Relaxed structures: ZrNi2Si2

Biaxial strain was applied to ZrNi2Si2 in the (001) plane. Positive strain is tensile. The atoms and the rest of the lattice relaxed, so that the only stress is the imposed one.

ZrNi2Si2 (I4/mmm), -1.2% biaxial strain in the (001) plane, relaxed in r2SCAN (our DFT code):
{"group": "I4/mmm", "cell": {"a": 3.705, "c": 9.759}, "sites": [["Ni", "4d", 0, 0.5, 0.25], ["Si", "4e", 0, 0, 0.3808], ["Zr", "2a", 0, 0, 0]]}

ZrNi2Si2 (I4/mmm), -1.2% biaxial strain in the (001) plane, relaxed in PBEsol (our DFT code):
{"group": "I4/mmm", "cell": {"a": 3.686, "c": 9.755}, "sites": [["Ni", "4d", 0, 0.5, 0.25], ["Si", "4e", 0, 0, 0.3813], ["Zr", "2a", 0, 0, 0]]}

ZrNi2Si2 (I4/mmm), -1.2% biaxial strain in the (001) plane, relaxed in LDA (VASP):
{"group": "I4/mmm", "cell": {"a": 3.668, "c": 9.671}, "sites": [["Ni", "4d", 0, 0.5, 0.25], ["Si", "4e", 0, 0, 0.3808], ["Zr", "2a", 0, 0, 0]]}

ZrNi2Si2 (I4/mmm), -1.2% biaxial strain in the (001) plane, relaxed in r2SCAN+SOC (our DFT code):
{"group": "I4/mmm", "cell": {"a": 3.706, "c": 9.755}, "sites": [["Ni", "4d", 0, 0.5, 0.25], ["Si", "4e", 0, 0, 0.3807], ["Zr", "2a", 0, 0, 0]]}

ZrNi2Si2 (I4/mmm), -1.2% biaxial strain in the (001) plane, relaxed in TM (VASP):
{"group": "I4/mmm", "cell": {"a": 3.682, "c": 9.78}, "sites": [["Ni", "4d", 0, 0.5, 0.25], ["Si", "4e", 0, 0, 0.3821], ["Zr", "2a", 0, 0, 0]]}

ZrNi2Si2 (I4/mmm), -1.2% biaxial strain in the (001) plane, relaxed in HSE06 (our DFT code):
{"group": "I4/mmm", "cell": {"a": 3.714, "c": 9.672}, "sites": [["Ni", "4d", 0, 0.5, 0.25], ["Si", "4e", 0, 0, 0.3798], ["Zr", "2a", 0, 0, 0]]}

ZrNi2Si2 (I4/mmm), +1.2% biaxial strain in the (001) plane, relaxed in r2SCAN (our DFT code):
{"group": "I4/mmm", "cell": {"a": 3.796, "c": 9.528}, "sites": [["Ni", "4d", 0, 0.5, 0.25], ["Si", "4e", 0, 0, 0.3779], ["Zr", "2a", 0, 0, 0]]}

ZrNi2Si2 (I4/mmm), +1.2% biaxial strain in the (001) plane, relaxed in PBEsol (our DFT code):
{"group": "I4/mmm", "cell": {"a": 3.775, "c": 9.52}, "sites": [["Ni", "4d", 0, 0.5, 0.25], ["Si", "4e", 0, 0, 0.3783], ["Zr", "2a", 0, 0, 0]]}

ZrNi2Si2 (I4/mmm), +1.2% biaxial strain in the (001) plane, relaxed in LDA (VASP):
{"group": "I4/mmm", "cell": {"a": 3.757, "c": 9.436}, "sites": [["Ni", "4d", 0, 0.5, 0.25], ["Si", "4e", 0, 0, 0.3778], ["Zr", "2a", 0, 0, 0]]}

ZrNi2Si2 (I4/mmm), +1.2% biaxial strain in the (001) plane, relaxed in r2SCAN+SOC (our DFT code):
{"group": "I4/mmm", "cell": {"a": 3.796, "c": 9.529}, "sites": [["Ni", "4d", 0, 0.5, 0.25], ["Si", "4e", 0, 0, 0.3779], ["Zr", "2a", 0, 0, 0]]}

ZrNi2Si2 (I4/mmm), +1.2% biaxial strain in the (001) plane, relaxed in TM (VASP):
{"group": "I4/mmm", "cell": {"a": 3.772, "c": 9.543}, "sites": [["Ni", "4d", 0, 0.5, 0.25], ["Si", "4e", 0, 0, 0.3791], ["Zr", "2a", 0, 0, 0]]}

ZrNi2Si2 (I4/mmm), +1.2% biaxial strain in the (001) plane, relaxed in HSE06 (our DFT code):
{"group": "I4/mmm", "cell": {"a": 3.804, "c": 9.43}, "sites": [["Ni", "4d", 0, 0.5, 0.25], ["Si", "4e", 0, 0, 0.3765], ["Zr", "2a", 0, 0, 0]]}

ZrNi2Si2 (I4/mmm), +2.4% biaxial strain in the (001) plane, relaxed in r2SCAN (our DFT code):
{"group": "I4/mmm", "cell": {"a": 3.841, "c": 9.41}, "sites": [["Ni", "4d", 0, 0.5, 0.25], ["Si", "4e", 0, 0, 0.3763], ["Zr", "2a", 0, 0, 0]]}

ZrNi2Si2 (I4/mmm), +2.4% biaxial strain in the (001) plane, relaxed in PBEsol (our DFT code):
{"group": "I4/mmm", "cell": {"a": 3.82, "c": 9.404}, "sites": [["Ni", "4d", 0, 0.5, 0.25], ["Si", "4e", 0, 0, 0.3767], ["Zr", "2a", 0, 0, 0]]}

ZrNi2Si2 (I4/mmm), +2.4% biaxial strain in the (001) plane, relaxed in LDA (VASP):
{"group": "I4/mmm", "cell": {"a": 3.802, "c": 9.318}, "sites": [["Ni", "4d", 0, 0.5, 0.25], ["Si", "4e", 0, 0, 0.3761], ["Zr", "2a", 0, 0, 0]]}

ZrNi2Si2 (I4/mmm), +2.4% biaxial strain in the (001) plane, relaxed in r2SCAN+SOC (our DFT code):
{"group": "I4/mmm", "cell": {"a": 3.841, "c": 9.409}, "sites": [["Ni", "4d", 0, 0.5, 0.25], ["Si", "4e", 0, 0, 0.3763], ["Zr", "2a", 0, 0, 0]]}

ZrNi2Si2 (I4/mmm), +2.4% biaxial strain in the (001) plane, relaxed in TM (VASP):
{"group": "I4/mmm", "cell": {"a": 3.817, "c": 9.425}, "sites": [["Ni", "4d", 0, 0.5, 0.25], ["Si", "4e", 0, 0, 0.3775], ["Zr", "2a", 0, 0, 0]]}

ZrNi2Si2 (I4/mmm), +2.4% biaxial strain in the (001) plane, relaxed in HSE06 (our DFT code):
{"group": "I4/mmm", "cell": {"a": 3.849, "c": 9.309}, "sites": [["Ni", "4d", 0, 0.5, 0.25], ["Si", "4e", 0, 0, 0.3747], ["Zr", "2a", 0, 0, 0]]}

ZrNi2Si2 (I4/mmm), +2.4% biaxial strain in the (001) plane, relaxed in HISS (our DFT code):
{"group": "I4/mmm", "cell": {"a": 3.847, "c": 9.222}, "sites": [["Ni", "4d", 0, 0.5, 0.25], ["Si", "4e", 0, 0, 0.3738], ["Zr", "2a", 0, 0, 0]]}

ZrNi2Si2 (I4/mmm), +2.4% biaxial strain in the (001) plane, other dimensions held, relaxed in r2SCAN (our DFT code):
{"group": "I4/mmm", "cell": {"a": 3.841, "c": 9.642}, "sites": [["Ni", "4d", 0, 0.5, 0.25], ["Si", "4e", 0, 0, 0.3774], ["Zr", "2a", 0, 0, 0]]}

ZrNi2Si2 (I4/mmm), +2.4% biaxial strain in the (001) plane, other dimensions held, relaxed in PBEsol (our DFT code):
{"group": "I4/mmm", "cell": {"a": 3.82, "c": 9.636}, "sites": [["Ni", "4d", 0, 0.5, 0.25], ["Si", "4e", 0, 0, 0.3778], ["Zr", "2a", 0, 0, 0]]}

ZrNi2Si2 (I4/mmm), +2.4% biaxial strain in the (001) plane, other dimensions held, relaxed in LDA (VASP):
{"group": "I4/mmm", "cell": {"a": 3.802, "c": 9.553}, "sites": [["Ni", "4d", 0, 0.5, 0.25], ["Si", "4e", 0, 0, 0.3772], ["Zr", "2a", 0, 0, 0]]}

ZrNi2Si2 (I4/mmm), +2.4% biaxial strain in the (001) plane, other dimensions held, relaxed in r2SCAN+SOC (our DFT code):
{"group": "I4/mmm", "cell": {"a": 3.841, "c": 9.641}, "sites": [["Ni", "4d", 0, 0.5, 0.25], ["Si", "4e", 0, 0, 0.3774], ["Zr", "2a", 0, 0, 0]]}

ZrNi2Si2 (I4/mmm), +2.4% biaxial strain in the (001) plane, other dimensions held, relaxed in TM (VASP):
{"group": "I4/mmm", "cell": {"a": 3.817, "c": 9.659}, "sites": [["Ni", "4d", 0, 0.5, 0.25], ["Si", "4e", 0, 0, 0.3787], ["Zr", "2a", 0, 0, 0]]}

ZrNi2Si2 (I4/mmm), +2.4% biaxial strain in the (001) plane, other dimensions held, relaxed in HSE06 (our DFT code):
{"group": "I4/mmm", "cell": {"a": 3.849, "c": 9.553}, "sites": [["Ni", "4d", 0, 0.5, 0.25], ["Si", "4e", 0, 0, 0.3761], ["Zr", "2a", 0, 0, 0]]}
